Relaxed structures: BiSbSTe2

In a sheet of BiSbSTe2, every Bi atom was replaced by Ga, As or In. Each began in the structure of BiSbSTe2, and the atoms and the in-plane lattice relaxed within its symmetry.

A sheet of BiSbSTe2, unstable to distortion according to a learned potential, relaxed in PBEsol (GPAW):
5
Lattice="4.1563 0 0 -2.0782 3.5995 0 0 0 20.2366" pbc="T T F"
Te 0 2.4 6.52
Bi 2.078 1.2 8.347
Te 0 0 10.48
Sb 0 2.4 12.479
S 2.078 1.2 13.703

A sheet of GaSbSTe2, unstable to distortion according to a learned potential, relaxed in PBEsol (GPAW):
5
Lattice="4.0077 0 0 -2.0038 3.4707 0 0 0 19.6928" pbc="T T F"
Te 0 2.314 6.717
Ga 2.004 1.157 8.107
Te 0 0 9.951
Sb 0 2.314 12.004
S 2.004 1.157 13.334

A sheet of AsSbSTe2, relaxed in PBEsol (GPAW):
5
Lattice="3.9855 0 0 -1.9928 3.4516 0 0 0 19.6377" pbc="T T F"
Te 0 2.301 6.504
As 1.993 1.151 8.107
Te 0 0 9.948
Sb 0 2.301 12.028
S 1.993 1.151 13.382

A sheet of InSbSTe2, unstable to distortion according to a learned potential, relaxed in PBEsol (GPAW):
5
Lattice="4.1292 0 0 -2.0646 3.576 0 0 0 19.9408" pbc="T T F"
Te 0 2.384 6.702
In 2.065 1.192 8.225
Te 0 0 10.193
Sb 0 2.384 12.199
S 2.065 1.192 13.446

A sheet of InSbSTe2, held on the lattice of BiSbSTe2, relaxed in PBEsol (GPAW):
5
Lattice="4.1566 0 0 -2.0783 3.5997 0 0 0 20.2366" pbc="T T F"
Te 0 2.4 6.879
In 2.078 1.2 8.388
Te 0 0 10.349
Sb 0 2.4 12.342
S 2.078 1.2 13.571
